Relaxed structures: YVO4

Hydrostatic pressure was applied to YVO4. The atoms and the lattice relaxed at each pressure.

YVO4 (I41/amd), relaxed in rev-vdW-DF2 (Quantum ESPRESSO):
{"group": "I4_1/amd", "origin": 2, "cell": {"a": 7.14, "c": 6.296}, "sites": [["O", "16h", 0, 0.065, 0.7008], ["V", "4a", 0, 0.25, 0.875], ["Y", "4b", 0, 0.25, 0.375]]}

YVO4 (I41/amd), at 1.5 GPa, relaxed in r2SCAN (VASP):
{"group": "I4_1/amd", "origin": 2, "cell": {"a": 7.101, "c": 6.282}, "sites": [["O", "16h", 0, 0.065, 0.701], ["V", "4a", 0, 0.25, 0.875], ["Y", "4b", 0, 0.25, 0.375]]}

YVO4 (I41/amd), at 1.5 GPa, relaxed in PBEsol (VASP):
{"group": "I4_1/amd", "origin": 2, "cell": {"a": 7.079, "c": 6.231}, "sites": [["O", "16h", 0, 0.0646, 0.6998], ["V", "4a", 0, 0.25, 0.875], ["Y", "4b", 0, 0.25, 0.375]]}

YVO4 (I41/amd), at 1.5 GPa, relaxed in rev-vdW-DF2 (Quantum ESPRESSO):
{"group": "I4_1/amd", "origin": 2, "cell": {"a": 7.11, "c": 6.28}, "sites": [["O", "16h", 0, 0.0645, 0.7006], ["V", "4a", 0, 0.25, 0.875], ["Y", "4b", 0, 0.25, 0.375]]}

YVO4 (I41/amd), at 3 GPa, relaxed in r2SCAN (VASP):
{"group": "I4_1/amd", "origin": 2, "cell": {"a": 7.074, "c": 6.267}, "sites": [["O", "16h", 0, 0.0646, 0.7009], ["V", "4a", 0, 0.25, 0.875], ["Y", "4b", 0, 0.25, 0.375]]}

YVO4 (I41/amd), at 3 GPa, relaxed in PBEsol (VASP):
{"group": "I4_1/amd", "origin": 2, "cell": {"a": 7.051, "c": 6.217}, "sites": [["O", "16h", 0, 0.0642, 0.6997], ["V", "4a", 0, 0.25, 0.875], ["Y", "4b", 0, 0.25, 0.375]]}

YVO4 (I41/amd), at 3 GPa, relaxed in rev-vdW-DF2 (Quantum ESPRESSO):
{"group": "I4_1/amd", "origin": 2, "cell": {"a": 7.082, "c": 6.265}, "sites": [["O", "16h", 0, 0.0641, 0.7005], ["V", "4a", 0, 0.25, 0.875], ["Y", "4b", 0, 0.25, 0.375]]}

YVO4 (I41/amd), at 6 GPa, relaxed in r2SCAN (VASP):
{"group": "I4_1/amd", "origin": 2, "cell": {"a": 7.024, "c": 6.239}, "sites": [["O", "16h", 0, 0.0639, 0.7006], ["V", "4a", 0, 0.25, 0.875], ["Y", "4b", 0, 0.25, 0.375]]}

YVO4 (I41/amd), at 6 GPa, relaxed in PBEsol (VASP):
{"group": "I4_1/amd", "origin": 2, "cell": {"a": 7.001, "c": 6.189}, "sites": [["O", "16h", 0, 0.0634, 0.6994], ["V", "4a", 0, 0.25, 0.875], ["Y", "4b", 0, 0.25, 0.375]]}

YVO4 (I41/amd), at 6 GPa, relaxed in rev-vdW-DF2 (Quantum ESPRESSO):
{"group": "I4_1/amd", "origin": 2, "cell": {"a": 7.031, "c": 6.235}, "sites": [["O", "16h", 0, 0.0634, 0.7001], ["V", "4a", 0, 0.25, 0.875], ["Y", "4b", 0, 0.25, 0.375]]}
